Relaxed structures: SnZnSe2

Biaxial strain was applied to a sheet of SnZnSe2 in its plane. Positive strain is tensile. Only the atoms relaxed in the strained cells.

A sheet of SnZnSe2, relaxed in r2SCAN (VASP):
4
Lattice="3.9963 0 0 -1.9981 3.4609 0 0 0 17.825" pbc="T T F"
Se 1.998 1.154 6.581
Zn 0 0 7.124
Sn 0 0 10
Se 1.998 1.154 11.472

A sheet of SnZnSe2, +1.2% biaxial strain in its plane, relaxed in r2SCAN (VASP):
4
Lattice="4.0446 0 0 -2.0223 3.5027 0 0 0 17.825" pbc="T T F"
Se 2.022 1.168 6.616
Zn 0 0 7.116
Sn 0 0 9.998
Se 2.022 1.168 11.447

A sheet of SnZnSe2, +1.2% biaxial strain in its plane, relaxed in PBEsol (GPAW):
4
Lattice="4.0108 0 0 -2.0054 3.4735 0 0 0 17.825" pbc="T T F"
Se 2.005 1.158 6.627
Zn 0 0 7.174
Sn 0 0 9.96
Se 2.005 1.158 11.416

A sheet of SnZnSe2, +2.4% biaxial strain in its plane, relaxed in r2SCAN (VASP):
4
Lattice="4.0925 0 0 -2.0463 3.5442 0 0 0 17.825" pbc="T T F"
Se 2.046 1.181 6.655
Zn 0 0 7.115
Sn 0 0 9.992
Se 2.046 1.181 11.414

A sheet of SnZnSe2, +2.4% biaxial strain in its plane, relaxed in PBEsol (GPAW):
4
Lattice="4.0584 0 0 -2.0292 3.5147 0 0 0 17.825" pbc="T T F"
Se 2.029 1.172 6.664
Zn 0 0 7.168
Sn 0 0 9.958
Se 2.029 1.172 11.388

A sheet of SnZnSe2, +3.6% biaxial strain in its plane, relaxed in r2SCAN (VASP):
4
Lattice="4.1405 0 0 -2.0702 3.5858 0 0 0 17.825" pbc="T T F"
Se 2.07 1.195 6.688
Zn 0 0 7.117
Sn 0 0 9.988
Se 2.07 1.195 11.384

A sheet of SnZnSe2, +3.6% biaxial strain in its plane, relaxed in PBEsol (GPAW):
4
Lattice="4.106 0 0 -2.053 3.5559 0 0 0 17.825" pbc="T T F"
Se 2.053 1.185 6.699
Zn 0 0 7.165
Sn 0 0 9.955
Se 2.053 1.185 11.358
